Relaxed structures: CsK3Au2Sb2

In CsK3Au2Sb2, a fraction x of the Sb atoms was replaced by Bi. Every composition used one cell of 8 atoms with 2 of these sites, and the atoms and the lattice relaxed.

CsK3Au2Sb2 (Pm), relaxed in r2SCAN+D4:
{"group": "Pm", "cell": {"a": 6.343, "b": 6.718, "c": 7.047, "beta": 108.29}, "sites": [["Au", "2c", 0.5169, 0.2591, 0.1654], ["Cs", "1a", 0.979, 0, 0.0134], ["K", "1a", 0.3278, 0, 0.6931], ["K", "1b", 0.0366, 0.5, 0.3098], ["K", "1b", 0.6834, 0.5, 0.6336], ["Sb", "1a", 0.7355, 0, 0.4415], ["Sb", "1b", 0.2689, 0.5, 0.8831]]}

CsK3Au2BiSb (Pm), relaxed in PBEsol:
{"group": "Pm", "cell": {"a": 6.414, "b": 6.69, "c": 7.0, "beta": 108.49}, "sites": [["Au", "2c", 0.5145, 0.2646, 0.1589], ["Bi", "1a", 0.7462, 0, 0.4446], ["Cs", "1a", 0.9911, 0, 0.0176], ["K", "1a", 0.3378, 0, 0.6974], ["K", "1b", 0.0308, 0.5, 0.3107], ["K", "1b", 0.6741, 0.5, 0.6386], ["Sb", "1b", 0.2559, 0.5, 0.8786]]}

CsK3Au2BiSb (Pm), relaxed in r2SCAN+D4:
{"group": "Pm", "cell": {"a": 6.381, "b": 6.798, "c": 7.087, "beta": 108.64}, "sites": [["Au", "2c", 0.5147, 0.2643, 0.1597], ["Bi", "1a", 0.7382, 0, 0.4458], ["Cs", "1a", 0.9869, 0, 0.0205], ["K", "1a", 0.3332, 0, 0.703], ["K", "1b", 0.0353, 0.5, 0.3069], ["K", "1b", 0.6784, 0.5, 0.632], ["Sb", "1b", 0.2635, 0.5, 0.8777]]}
